Relaxed structures: In2Ga5As7

The Ga and In atoms of In2Ga5As7 were arranged in different patterns on the sites that they share. All patterns used one cell of 14 atoms with 7 of these sites, and the atoms and the lattice relaxed.

In2Ga5As7 (Cm), Cm order with 38% unlike pairs, relaxed in PBE (GPAW):
{"group": "Cm", "cell": {"a": 13.799, "b": 4.157, "c": 12.496, "beta": 95.82}, "sites": [["As", "2a", 0.0395, 0.5, 0.8914], ["As", "2a", 0.1115, 0, 0.1934], ["As", "2a", 0.1841, 0.5, 0.4674], ["As", "2a", 0.2435, 0, 0.7516], ["As", "2a", 0.3118, 0.5, 0.0381], ["As", "2a", 0.3942, 0, 0.3172], ["As", "2a", 0.4684, 0.5, 0.5904], ["Ga", "2a", 0.0741, 0.5, 0.2945], ["Ga", "2a", 0.1468, 0, 0.57], ["Ga", "2a", 0.213, 0.5, 0.8576], ["Ga", "2a", 0.2832, 0, 0.1448], ["Ga", "2a", 0.3576, 0.5, 0.4201], ["In", "2a", 0.4276, 0, 0.7071], ["In", "2a", 0.4996, 0.5, 0.0077]]}

In2Ga5As7 (Cm), Cm order with 33% unlike pairs, relaxed in PBE (GPAW):
{"group": "Cm", "cell": {"a": 13.78, "b": 4.155, "c": 12.519, "beta": 95.82}, "sites": [["As", "2a", 0.0376, 0.5, 0.9041], ["As", "2a", 0.11, 0, 0.1781], ["As", "2a", 0.184, 0.5, 0.4511], ["As", "2a", 0.2425, 0, 0.7635], ["As", "2a", 0.3233, 0.5, 0.0398], ["As", "2a", 0.3969, 0, 0.3162], ["As", "2a", 0.4573, 0.5, 0.5966], ["Ga", "2a", 0.0006, 0, 0.0057], ["Ga", "2a", 0.0735, 0.5, 0.2804], ["Ga", "2a", 0.2125, 0.5, 0.8679], ["Ga", "2a", 0.2875, 0, 0.143], ["Ga", "2a", 0.3591, 0.5, 0.4182], ["In", "2a", 0.1446, 0, 0.569], ["In", "2a", 0.4257, 0, 0.7177]]}
